Relaxed structures: Rb4PbBr6

In Rb4PbBr6, one Pb atom in 4 was replaced by Ga or In. All runs used one cell of 44 atoms, in which the atoms and the lattice relaxed.

Ga substituting for Pb in Rb4PbBr6 (R-3c), 1 in 4, spin-polarized, relaxed in HSE06:
{"group": "R-3", "cell": {"a": 13.456, "c": 33.249}, "sites": [["Br", "18f", 0.0275, 0.1823, 0.0487], ["Br", "18f", 0.0313, 0.8349, 0.8032], ["Br", "18f", 0.0319, 0.8347, 0.3025], ["Br", "18f", 0.0372, 0.1988, 0.553], ["Ga", "3a", 0, 0, 0], ["Pb", "3b", 0, 0, 0.5], ["Pb", "6c", 0, 0, 0.2498], ["Rb", "6c", 0, 0, 0.124], ["Rb", "6c", 0, 0, 0.3747], ["Rb", "18f", 0.0011, 0.6233, 0.8755], ["Rb", "18f", 0.0048, 0.3825, 0.6252]]}

Ga substituting for Pb in Rb4PbBr6 (R-3c), 1 in 4, spin-polarized, relaxed in PBEsol:
{"group": "R-3", "cell": {"a": 13.137, "c": 32.67}, "sites": [["Br", "18f", 0.029, 0.1853, 0.049], ["Br", "18f", 0.0324, 0.8331, 0.8035], ["Br", "18f", 0.033, 0.8328, 0.3029], ["Br", "18f", 0.037, 0.2014, 0.5533], ["Ga", "3a", 0, 0, 0], ["Pb", "3b", 0, 0, 0.5], ["Pb", "6c", 0, 0, 0.2498], ["Rb", "6c", 0, 0, 0.1241], ["Rb", "6c", 0, 0, 0.3747], ["Rb", "18f", 0.0007, 0.6205, 0.8756], ["Rb", "18f", 0.0038, 0.3845, 0.6251]]}

Ga substituting for Pb in Rb4PbBr6 (R-3c), 1 in 4, spin-polarized, relaxed in r2SCAN:
{"group": "R-3", "cell": {"a": 13.318, "c": 33.017}, "sites": [["Br", "18f", 0.0287, 0.1846, 0.049], ["Br", "18f", 0.032, 0.8337, 0.8034], ["Br", "18f", 0.0324, 0.8331, 0.3029], ["Br", "18f", 0.0365, 0.2005, 0.5532], ["Ga", "3a", 0, 0, 0], ["Pb", "3b", 0, 0, 0.5], ["Pb", "6c", 0, 0, 0.2499], ["Rb", "6c", 0, 0, 0.1241], ["Rb", "6c", 0, 0, 0.3747], ["Rb", "18f", 0.0005, 0.6218, 0.8757], ["Rb", "18f", 0.0038, 0.3836, 0.6251]]}

Ga substituting for Pb in Rb4PbBr6 (R-3c), 1 in 4, spin-polarized, relaxed in r2SCAN+rVV10:
{"group": "R-3", "cell": {"a": 13.118, "c": 32.652}, "sites": [["Br", "18f", 0.0302, 0.1871, 0.0493], ["Br", "18f", 0.033, 0.8325, 0.8037], ["Br", "18f", 0.0335, 0.8318, 0.3034], ["Br", "18f", 0.0367, 0.2026, 0.5536], ["Ga", "3a", 0, 0, 0], ["Pb", "3b", 0, 0, 0.5], ["Pb", "6c", 0, 0, 0.2499], ["Rb", "6c", 0, 0, 0.1242], ["Rb", "6c", 0, 0, 0.3748], ["Rb", "18f", 0.0001, 0.6202, 0.8759], ["Rb", "18f", 0.0029, 0.3849, 0.6251]]}

In substituting for Pb in Rb4PbBr6 (R-3c), 1 in 4, spin-polarized, relaxed in HSE06:
{"group": "R-3", "cell": {"a": 13.495, "c": 33.294}, "sites": [["Br", "18f", 0.03, 0.8397, 0.0509], ["Br", "18f", 0.0319, 0.1962, 0.803], ["Br", "18f", 0.0324, 0.1966, 0.3026], ["Br", "18f", 0.035, 0.8375, 0.5529], ["In", "3a", 0, 0, 0], ["Pb", "3b", 0, 0, 0.5], ["Pb", "6c", 0, 0, 0.2499], ["Rb", "6c", 0, 0, 0.1244], ["Rb", "6c", 0, 0, 0.3748], ["Rb", "18f", 0.0005, 0.3782, 0.8752], ["Rb", "18f", 0.0023, 0.6219, 0.6251]]}

In substituting for Pb in Rb4PbBr6 (R-3c), 1 in 4, spin-polarized, relaxed in PBEsol:
{"group": "R-3", "cell": {"a": 13.172, "c": 32.71}, "sites": [["Br", "18f", 0.0315, 0.8378, 0.0514], ["Br", "18f", 0.033, 0.1992, 0.8034], ["Br", "18f", 0.0334, 0.1997, 0.303], ["Br", "18f", 0.0352, 0.835, 0.5532], ["In", "3a", 0, 0, 0], ["Pb", "3b", 0, 0, 0.5], ["Pb", "6c", 0, 0, 0.2499], ["Rb", "6c", 0, 0, 0.1244], ["Rb", "6c", 0, 0, 0.3748], ["Rb", "18f", 0.0003, 0.3811, 0.8752], ["Rb", "18f", 0.0018, 0.6188, 0.6251]]}

In substituting for Pb in Rb4PbBr6 (R-3c), 1 in 4, spin-polarized, relaxed in r2SCAN:
{"group": "R-3", "cell": {"a": 13.358, "c": 33.065}, "sites": [["Br", "18f", 0.0309, 0.8384, 0.0513], ["Br", "18f", 0.0325, 0.1982, 0.8033], ["Br", "18f", 0.0329, 0.1988, 0.303], ["Br", "18f", 0.0347, 0.8354, 0.5532], ["In", "3a", 0, 0, 0], ["Pb", "3b", 0, 0, 0.5], ["Pb", "6c", 0, 0, 0.2499], ["Rb", "6c", 0, 0, 0.1244], ["Rb", "6c", 0, 0, 0.3748], ["Rb", "18f", 0.0002, 0.3796, 0.8753], ["Rb", "18f", 0.0019, 0.6199, 0.6251]]}

In substituting for Pb in Rb4PbBr6 (R-3c), 1 in 4, spin-polarized, relaxed in r2SCAN+rVV10:
{"group": "R-3", "cell": {"a": 13.159, "c": 32.703}, "sites": [["Br", "18f", 0.0322, 0.1949, 0.0517], ["Br", "18f", 0.0333, 0.8329, 0.8036], ["Br", "18f", 0.0338, 0.8328, 0.3034], ["Br", "18f", 0.0351, 0.2014, 0.5535], ["In", "3a", 0, 0, 0], ["Pb", "3b", 0, 0, 0.5], ["Pb", "6c", 0, 0, 0.2499], ["Rb", "6c", 0, 0, 0.1245], ["Rb", "6c", 0, 0, 0.3749], ["Rb", "18f", 0.0002, 0.6185, 0.8754], ["Rb", "18f", 0.0015, 0.3838, 0.625]]}
